FeNi2Sn7 (Fmm2)

The starting structure is that of OsIr2Sn7 (Fmm2), with Ir replaced by Ni, and Os replaced by Fe.

VASP relaxed the atoms and the lattice in PBE, with PBE PAW potentials (Fe_pv, Ni_pv, Sn_d), a 520 eV cutoff, Gaussian smearing of 0.1 eV and 4×4×4 k-points along the computed cell's own vectors. The spins are collinear and spin–orbit coupling is left out, so no moment has an orbital part. An atom's moment is the part within a sphere round it, so the atoms' moments needn't add up to the cell's. In a test, such moments on V to Ni lay typically 0.2 to 0.4 μB from measured ordered moments. In a test, a search of spin orders like the one below ended with antiparallel spins for three in four known antiferromagnets, and with parallel ones for seven in eight ferromagnets.

Computing times, on virtual CPUs of a shared Intel Xeon server
Method | k-points | Work | Runs | Total CPU time
PBE (VASP) | 4×4×4 | 1 cell of 20 atoms, relaxed | 4 | 6.7 h
A total includes any relaxation, mostly from another method's geometry, and further runs for band edges, spin states, other properties or references, whose cells and meshes can differ.

The PBE formation energy is against the pure elements, each relaxed by the same method, and has no fitted corrections. In a test on known compounds, such values lay typically 0.05 eV per atom from measured enthalpies, and over 0.18 in one case of ten. It doesn't show whether the crystal is stable against other compounds.

Net spin moment of the 20-atom cell: PBE gives 2.11 μB
Formation energy: PBE gives −0.022 eV/atom
Volume: PBE gives 20.56 Å³ per atom

In PBE the state given has parallel spins, and no gap or one of under 0.1 eV. Its spins started with sizes of 3 μB on Fe and 1.5 μB on Ni. The crystal was first relaxed from a start with parallel spins, and one other pattern of signs was then tried at that geometry. The first state is the one given. The other had antiparallel spins that cancel, and lay 12 meV per atom of Fe above it. An order that wasn't tried may lie lower. The relaxation kept the symmetry of the atoms and their starting spins. Any distortions of under 0.02 Å were then averaged out.

The crystal is orthorhombic, Fmm2 (No. 42), with a = 9.445 Å, b = 13.228 Å, c = 13.164 Å. These and the sites are of the conventional cell, and the computed one has 20 atoms.

Element | Site | Position | Spin moment in PBE (μB)
Fe | 8c | 0, 0.3261, 0.3255 | 1.14
Ni | 8d | 0.1547, 0, 0.4994 | 0.07
Ni | 8c | 0, 0.1704, 0.1707 | 0.05
Sn | 8d | 0.3410, 0, 0.3359 | −0.03
Sn | 8d | 0.1621, 0, 0.1628 | −0.01
Sn | 16e | 0.1611, 0.3367, 0.4985 | −0.02
Sn | 8c | 0, 0.1272, 0.3765 | 0.00
Sn | 8c | 0, 0.3751, 0.1275 | 0.00
Sn | 8b | 1/4, 1/4, 0.2548 | −0.02